Relaxed structures: Ga3AlO6

Hydrostatic pressure was applied to Ga3AlO6. The atoms and the lattice relaxed at each pressure.

Ga3AlO6 (Cm), at 2 GPa, relaxed in PBE (VASP):
{"group": "Cm", "cell": {"a": 12.309, "b": 3.046, "c": 5.806, "beta": 103.48}, "sites": [["Al", "2a", 0.0895, 0, 0.7934], ["Ga", "2a", 0.158, 0.5, 0.3127], ["Ga", "2a", 0.3428, 0, 0.6856], ["Ga", "2a", 0.41, 0.5, 0.2044], ["O", "2a", 0.0102, 0.5, 0.7487], ["O", "2a", 0.1605, 0, 0.0991], ["O", "2a", 0.171, 0, 0.5698], ["O", "2a", 0.3261, 0.5, 0.4365], ["O", "2a", 0.3358, 0.5, 0.8905], ["O", "2a", 0.496, 0, 0.2593]]}

Ga3AlO6 (Cm), at 4 GPa, relaxed in PBE (VASP):
{"group": "Cm", "cell": {"a": 12.243, "b": 3.036, "c": 5.788, "beta": 103.49}, "sites": [["Al", "2a", 0.0898, 0, 0.7936], ["Ga", "2a", 0.1582, 0.5, 0.3125], ["Ga", "2a", 0.3427, 0, 0.6858], ["Ga", "2a", 0.4097, 0.5, 0.204], ["O", "2a", 0.0101, 0.5, 0.7494], ["O", "2a", 0.1616, 0, 0.099], ["O", "2a", 0.1707, 0, 0.5688], ["O", "2a", 0.3265, 0.5, 0.4375], ["O", "2a", 0.3345, 0.5, 0.8906], ["O", "2a", 0.4961, 0, 0.2588]]}

Ga3AlO6 (Cm), at 8 GPa, relaxed in PBE (VASP):
{"group": "Cm", "cell": {"a": 12.118, "b": 3.018, "c": 5.757, "beta": 103.53}, "sites": [["Al", "2a", 0.4094, 0.5, 0.2058], ["Ga", "2a", 0.0911, 0, 0.7969], ["Ga", "2a", 0.1575, 0.5, 0.3137], ["Ga", "2a", 0.3414, 0, 0.6878], ["O", "2a", 0.0039, 0.5, 0.7426], ["O", "2a", 0.1682, 0, 0.1096], ["O", "2a", 0.1727, 0, 0.5606], ["O", "2a", 0.3299, 0.5, 0.4331], ["O", "2a", 0.3361, 0.5, 0.9009], ["O", "2a", 0.49, 0, 0.249]]}
